Trigonal ZnPbNP from first principles

ZnPbNP was modelled from MgGeNP (P3m1; itself made from AlN by substitution) by replacing Mg by Zn, then replacing Ge by Pb.

Method
Quantum ESPRESSO relaxed the cell in PBEsol, with GBRV 1.5 ultrasoft PBEsol pseudopotentials, cutoffs of 60 Ry for the orbitals and 480 Ry for the density, and Gaussian smearing of 0.1 eV. A copy was also relaxed with the machine-learned potential MACE-MPA-0.

Computing times, on virtual CPUs of a shared server
Method | k-points | One run
PBEsol (Quantum ESPRESSO) | 11×11×6 | 2.3 min on 2 CPUs
LAK (VASP) | 11×11×6 | not given
MACE-MPA-0 | n/a | under 1 s on 1 CPU
One run is the wall time to compute the 4-atom cell from scratch, at fixed geometry with those k-points, plus any analysis of its bands, orbitals and charges, which differs between methods.

The density of states is a broadened average over interpolated bands, and can be 20% or more from the value at the Fermi level itself. The formation energy's elemental references include orthorhombic P. The Fermi velocity is from interpolated bands, which at times puts it 10 to 20% too low.

Structure
The crystal is trigonal (P3m1). Its primitive cell in POSCAR format:
ZnPbNP
1.0
3.7723 0 0
-1.8861 3.2669 0
0 0 6.1127
N Zn P Pb
1 1 1 1
Direct
0 0 0.8548
0 0 0.5234
0.6667 0.3333 0.4036
0.6667 0.3333 0.9781

Stability
At 0 K, MACE-MPA-0 finds a vibration that is very soft or unstable. In PBEsol it is unstable against its elements.

Properties
Property | PBEsol | MACE-MPA-0
Formation energy (eV/atom) | 0.325 | 0.312
Volume per atom (Å³) | 18.83 | 18.94
Bulk modulus (GPa) | n/a | 79
Density of states at E_F (states/eV per atom) | 0.35 | n/a
Mean Fermi velocity (10⁵ m/s) | 3.6 | n/a

It has no band gap in PBEsol.